Relaxed structures: C5H12O4

In C5H12O4, every O atom was replaced by S, Se or Te. Each began in the structure of C5H12O4, and the atoms and the lattice relaxed within its symmetry.

C5H12O4 (I-4), relaxed in r2SCAN+rVV10 (doubtful):
{"group": "I-4", "cell": {"a": 6.019, "c": 8.301}, "sites": [["C", "2a", 0, 0, 0], ["C", "8g", 0.1241, 0.8362, 0.8917], ["H", "8g", 0.0049, 0.7474, 0.816], ["H", "8g", 0.0739, 0.2375, 0.1882], ["H", "8g", 0.1059, 0.7706, 0.5047], ["O", "8g", 0.1748, 0.2568, 0.5171]]}

C5H12S4 (I-4), relaxed in rVV10:
{"group": "I-4", "cell": {"a": 7.499, "c": 8.317}, "sites": [["C", "2a", 0, 0, 0], ["C", "8g", 0.0801, 0.856, 0.8883], ["H", "8g", 0.0232, 0.1984, 0.8085], ["H", "8g", 0.0866, 0.1851, 0.1876], ["H", "8g", 0.1617, 0.7688, 0.5246], ["S", "8g", 0.1607, 0.3249, 0.5077]]}

C5H12Se4 (I-4), relaxed in rVV10:
{"group": "I-4", "cell": {"a": 7.861, "c": 8.352}, "sites": [["C", "2a", 0, 0, 0], ["C", "8g", 0.0716, 0.8611, 0.8883], ["H", "8g", 0.0275, 0.1901, 0.8093], ["H", "8g", 0.0892, 0.1753, 0.1858], ["H", "8g", 0.1621, 0.7716, 0.5284], ["Se", "8g", 0.155, 0.3351, 0.5003]]}

C5H12Te4 (I-4), relaxed in rVV10:
{"group": "I-4", "cell": {"a": 8.52, "c": 8.28}, "sites": [["C", "2a", 0, 0, 0], ["C", "8g", 0.0624, 0.8705, 0.8868], ["H", "8g", 0.0299, 0.1748, 0.8071], ["H", "8g", 0.086, 0.1594, 0.1879], ["H", "8g", 0.1622, 0.765, 0.5284], ["Te", "8g", 0.156, 0.6575, 0.0043]]}
